Relaxed structures: BaCaIrZn6

In BaCaIrZn6, every Ca atom was replaced by Sr, Cd or Eu. Each began in the structure of BaCaIrZn6, and the atoms and the lattice relaxed within its symmetry.

BaCaIrZn6 (P3m1), relaxed in PBEsol:
{"group": "P3m1", "cell": {"a": 5.751, "c": 5.971}, "sites": [["Ba", "1b", "1/3", "2/3", 0.1356], ["Ca", "1c", "2/3", "1/3", 0.8488], ["Ir", "1a", 0, 0, 0.0049], ["Zn", "3d", 0.1653, 0.3306, 0.6682], ["Zn", "3d", 0.3463, 0.1731, 0.3354]]}

BaCaIrZn6 (P3m1), relaxed in r2SCAN:
{"group": "P3m1", "cell": {"a": 5.902, "c": 5.899}, "sites": [["Ba", "1b", "1/3", "2/3", 0.1423], ["Ca", "1c", "2/3", "1/3", 0.8373], ["Ir", "1a", 0, 0, 0.011], ["Zn", "3d", 0.1598, 0.3196, 0.6706], ["Zn", "3d", 0.3508, 0.1754, 0.3326]]}

BaCaIrZn6 (P3m1), relaxed in HISS:
{"group": "P3m1", "cell": {"a": 5.992, "c": 5.907}, "sites": [["Ba", "1b", "1/3", "2/3", 0.1486], ["Ca", "1c", "2/3", "1/3", 0.8351], ["Ir", "1a", 0, 0, 0.0089], ["Zn", "3d", 0.1599, 0.3198, 0.6772], ["Zn", "3d", 0.3467, 0.1734, 0.3253]]}

BaCaIrZn6 (P3m1), relaxed in HSE06:
{"group": "P3m1", "cell": {"a": 6.019, "c": 5.897}, "sites": [["Ba", "1b", "1/3", "2/3", 0.1499], ["Ca", "1c", "2/3", "1/3", 0.8335], ["Ir", "1a", 0, 0, 0.0096], ["Zn", "3d", 0.1605, 0.3211, 0.6776], ["Zn", "3d", 0.3483, 0.1742, 0.3247]]}

BaSrIrZn6 (P3m1), unstable to distortion according to a learned potential, relaxed in r2SCAN:
{"group": "P3m1", "cell": {"a": 6.042, "c": 5.948}, "sites": [["Ba", "1b", "1/3", "2/3", 0.1497], ["Ir", "1a", 0, 0, 0.0067], ["Sr", "1c", "2/3", "1/3", 0.8395], ["Zn", "3d", 0.1562, 0.3124, 0.6707], ["Zn", "3d", 0.3328, 0.1664, 0.3307]]}

BaSrIrZn6 (P3m1), unstable to distortion according to a learned potential, relaxed in HISS:
{"group": "P3m1", "cell": {"a": 6.133, "c": 5.974}, "sites": [["Ba", "1b", "1/3", "2/3", 0.1555], ["Ir", "1a", 0, 0, 0.0037], ["Sr", "1c", "2/3", "1/3", 0.8359], ["Zn", "3d", 0.1567, 0.3133, 0.6776], ["Zn", "3d", 0.3251, 0.1626, 0.324]]}

BaSrIrZn6 (P3m1), unstable to distortion according to a learned potential, relaxed in HSE06:
{"group": "P3m1", "cell": {"a": 6.156, "c": 5.966}, "sites": [["Ba", "1b", "1/3", "2/3", 0.1566], ["Ir", "1a", 0, 0, 0.004], ["Sr", "1c", "2/3", "1/3", 0.8349], ["Zn", "3d", 0.1577, 0.3155, 0.6779], ["Zn", "3d", 0.3277, 0.1639, 0.3236]]}

BaCdIrZn6 (P3m1), relaxed in r2SCAN:
{"group": "P3m1", "cell": {"a": 5.542, "c": 6.324}, "sites": [["Ba", "1b", "1/3", "2/3", 0.1105], ["Cd", "1c", "2/3", "1/3", 0.9032], ["Ir", "1a", 0, 0, 0.9883], ["Zn", "3d", 0.1687, 0.3375, 0.664], ["Zn", "3d", 0.3319, 0.166, 0.3353]]}

BaCdIrZn6 (P3m1), relaxed in HISS:
{"group": "P3m1", "cell": {"a": 5.603, "c": 6.344}, "sites": [["Ba", "1b", "1/3", "2/3", 0.1111], ["Cd", "1c", "2/3", "1/3", 0.9089], ["Ir", "1a", 0, 0, 0.9886], ["Zn", "3d", 0.1673, 0.3346, 0.6676], ["Zn", "3d", 0.3299, 0.1649, 0.3295]]}

BaCdIrZn6 (P3m1), relaxed in HSE06:
{"group": "P3m1", "cell": {"a": 5.629, "c": 6.354}, "sites": [["Ba", "1b", "1/3", "2/3", 0.1115], ["Cd", "1c", "2/3", "1/3", 0.9079], ["Ir", "1a", 0, 0, 0.9888], ["Zn", "3d", 0.1675, 0.3351, 0.6678], ["Zn", "3d", 0.3306, 0.1653, 0.3295]]}

BaEuIrZn6 (P3m1), spin-polarized, relaxed in r2SCAN:
{"group": "P3m1", "cell": {"a": 6.044, "c": 5.755}, "sites": [["Ba", "1b", "1/3", "2/3", 0.1514], ["Eu", "1c", "2/3", "1/3", 0.8287], ["Ir", "1a", 0, 0, 0.0186], ["Zn", "3d", 0.1553, 0.3106, 0.6709], ["Zn", "3d", 0.3567, 0.1783, 0.3295]]}

BaEuIrZn6 (P3m1), spin-polarized, relaxed in HISS:
{"group": "P3m1", "cell": {"a": 6.133, "c": 5.847}, "sites": [["Ba", "1b", "1/3", "2/3", 0.157], ["Eu", "1c", "2/3", "1/3", 0.8295], ["Ir", "1a", 0, 0, 0.0106], ["Zn", "3d", 0.1567, 0.3134, 0.6785], ["Zn", "3d", 0.3421, 0.171, 0.3225]]}

BaEuIrZn6 (P3m1), spin-polarized, relaxed in HSE06:
{"group": "P3m1", "cell": {"a": 6.147, "c": 5.854}, "sites": [["Ba", "1b", "1/3", "2/3", 0.1573], ["Eu", "1c", "2/3", "1/3", 0.829], ["Ir", "1a", 0, 0, 0.0106], ["Zn", "3d", 0.1577, 0.3155, 0.6784], ["Zn", "3d", 0.3429, 0.1715, 0.3227]]}

BaEuIrZn6 (P3m1), held on the lattice of BaCaIrZn6, spin-polarized, relaxed in PBEsol:
{"group": "P3m1", "cell": {"a": 5.751, "c": 5.971}, "sites": [["Ba", "1b", "1/3", "2/3", 0.1366], ["Eu", "1c", "2/3", "1/3", 0.85], ["Ir", "1a", 0, 0, 0.0054], ["Zn", "3d", 0.1653, 0.3305, 0.6663], ["Zn", "3d", 0.3468, 0.1734, 0.3364]]}

BaEuIrZn6 (P3m1), held on the lattice of BaCaIrZn6, spin-polarized, relaxed in r2SCAN:
{"group": "P3m1", "cell": {"a": 5.904, "c": 5.894}, "sites": [["Ba", "1b", "1/3", "2/3", 0.1444], ["Eu", "1c", "2/3", "1/3", 0.8382], ["Ir", "1a", 0, 0, 0.0111], ["Zn", "3d", 0.1598, 0.3195, 0.6688], ["Zn", "3d", 0.3497, 0.1749, 0.3333]]}

BaEuIrZn6 (P3m1), held on the lattice of BaCaIrZn6, spin-polarized, relaxed in HISS:
{"group": "P3m1", "cell": {"a": 6.0, "c": 5.896}, "sites": [["Ba", "1b", "1/3", "2/3", 0.1508], ["Eu", "1c", "2/3", "1/3", 0.8371], ["Ir", "1a", 0, 0, 0.0081], ["Zn", "3d", 0.1597, 0.3194, 0.675], ["Zn", "3d", 0.343, 0.1715, 0.3263]]}

BaEuIrZn6 (P3m1), held on the lattice of BaCaIrZn6, spin-polarized, relaxed in HSE06:
{"group": "P3m1", "cell": {"a": 6.019, "c": 5.897}, "sites": [["Ba", "1b", "1/3", "2/3", 0.1514], ["Eu", "1c", "2/3", "1/3", 0.8362], ["Ir", "1a", 0, 0, 0.0083], ["Zn", "3d", 0.1605, 0.321, 0.6751], ["Zn", "3d", 0.344, 0.172, 0.3262]]}
